ScCu4As2 (P42/mnm)

This crystal was built from ScCu4P2 (P42/mnm) by replacing P by As.

Method
Structure relaxed by r2SCAN in the program VASP. Relaxed separately: the machine-learned potential PET-OMat-S.

Computing times, on virtual CPUs of a shared Intel Xeon server
Method | k-points | One run
r2SCAN (VASP) | 4×4×8 | 3.3 min on 8 CPUs
PET-OMat-S | n/a | under 1 s on 1 CPU
One run is the wall time to compute the 14-atom cell from scratch, at fixed geometry with those k-points, plus any analysis of its bands, orbitals and charges, which differs between methods.

The density of states is a broadened average over interpolated bands, and can be 20% or more from the value at the Fermi level itself.

Structure
The crystal is tetragonal (P42/mnm). Its primitive cell in extended XYZ format, in Å:
14
Lattice="7.2703 0 0 0 7.2703 0 0 0 3.8497" pbc="T T T"
As 2.142 2.142 0
As 5.129 5.129 0
As 1.494 5.777 1.925
As 5.777 1.494 1.925
Sc 0 0 0
Sc 3.635 3.635 1.925
Cu 1.125 4.296 0
Cu 6.146 2.974 0
Cu 6.609 4.76 1.925
Cu 0.661 2.511 1.925
Cu 4.76 6.609 1.925
Cu 2.511 0.661 1.925
Cu 2.974 6.146 0
Cu 4.296 1.125 0

Stability
At 0 K, PET-OMat-S finds no imaginary vibration in a supercell of 28 atoms.

Properties
Property | r2SCAN | PET-OMat-S
Formation energy (eV/atom) | −0.407 | −0.342
Volume per atom (Å³) | 14.53 | 14.81
Bulk modulus (GPa) | n/a | 110
Density of states within 0.4 eV of E_F (states/eV per atom) | 0.29 | n/a

It has no band gap in r2SCAN, and the states at the Fermi level are mainly Sc d and Cu d.